Computed properties of Ge2H6O2Te (Cmcm)

Ge2H6O2Te was modelled from C2H6O2S (Cmcm) by replacing C by Ge, then replacing S by Te.

Structure relaxed by HSE06+D3 in the program VASP. Also run on that structure: HLE17 (VASP). Relaxed separately: r2SCAN+D3(BJ) (our DFT code) and r2SCAN+D3(BJ)-ATM (our DFT code).

Computing times, on virtual CPUs of a shared AMD EPYC server
Method | k-points | One run
HSE06+D3 (VASP) | 3×3×2 | not given
r2SCAN+D3(BJ) (our DFT code) | 4×4×3 | 43 s on 1 CPU
r2SCAN+D3(BJ)-ATM (our DFT code) | 4×4×3 | 26 s on 1 CPU
HLE17 (VASP) | 4×4×3 | not given
HSE03 (our DFT code) | 3×3×2 | 1.7 min on 1 CPU
HSE06+BSE (VASP) | 5×5×3 | not given
One run is the wall time to compute the 22-atom cell from scratch, at fixed geometry with those k-points, plus any analysis of its bands, orbitals and charges, which differs between methods. Semilocal runs correct the energies, forces and stresses of HSE06+D3 (VASP) and HSE03 (our DFT code) for a coarse k-mesh, and a single run's time leaves them out. The time of a method with +BSE in its name includes its semilocal bands and screening, but not the run whose gap it borrows.

A machine-learned potential finds that this structure, once disturbed, distorts and gains at least 135 meV per atom. Spin-orbit coupling is left out of the properties listed below, though the crystal holds Te. HSE06+D3 (VASP): In tests on layered crystals, this functional mostly had a layer's own lattice within 1%, but put the layers 2 to 3% too far apart. HLE17 is the meta-GGA TPSS with its exchange raised by a quarter and its correlation halved, for band gaps. The HSE06+D3 k-mesh is coarse, which can put its gap about 0.05 eV off.

data_Ge2H6O2Te
_symmetry_space_group_name_H-M 'Cmcm'
_symmetry_Int_Tables_number 63
_cell_length_a 7.545
_cell_length_b 9.692
_cell_length_c 8.981
_cell_angle_alpha 90
_cell_angle_beta 90
_cell_angle_gamma 90
loop_
_atom_site_label
_atom_site_fract_x
_atom_site_fract_y
_atom_site_fract_z
H1 0 0.1998 0.6181
H2 0.1679 0.3802 0.039
Ge1 0 0.2983 0.0125
O1 0.1981 0.0289 0.25
Te1 0 0.1355 0.25

Ge has 3 H at 1.51 Å.

At 0 K, rVV10 in our DFT code finds it unstable, with imaginary vibration at the zone centre (down to 61i cm⁻¹).

Property | HSE06+D3 | r2SCAN+D3(BJ) | r2SCAN+D3(BJ)-ATM | HLE17
Band gap (eV) | 3.57 | 2.59 | 2.60 | 2.81
Formation energy (eV/atom) | n/a | 0.013 | 0.014 | n/a
Volume per atom (Å³) | 14.93 | 14.10 | 14.23 | n/a
Harmonic-mean electron mass (m_e) | 0.508 | 0.467 | 0.475 | n/a
Harmonic-mean hole mass (m_e) | n/a | n/a | 2.60 | n/a
Mean electronic permittivity | n/a | n/a | 3.68 | n/a

rVV10 in our DFT code disagrees on the band gap, giving 1.69 eV. Excitons were added by the Bethe-Salpeter equation (HSE06+BSE, in VASP), on r2SCAN bands moved rigidly to the gap of HSE06+D3. In tests, such excitons' binding energies lay 10 to 90% above those of published calculations. The ions are held still. In a polar crystal their screening weakens the real binding, at times severalfold if it is well under 1 eV. The equation's k-mesh and limited bands can put its refractive index 5% off, or 10% near the absorption edge. HSE06's gap is often 1 to 3 eV too narrow in a wide-gap crystal, and about 1 eV in a thin film, which puts the excitons too low by as much, and an index up to 15% too high. In HSE06+BSE, the lowest direct exciton's binding energy is 0.97 eV, the lowest bright exciton's energy is 2.61 eV and the mean refractive index at 589 nm is 2.22. The binding energy counts from the smallest direct gap, and that exciton is bright.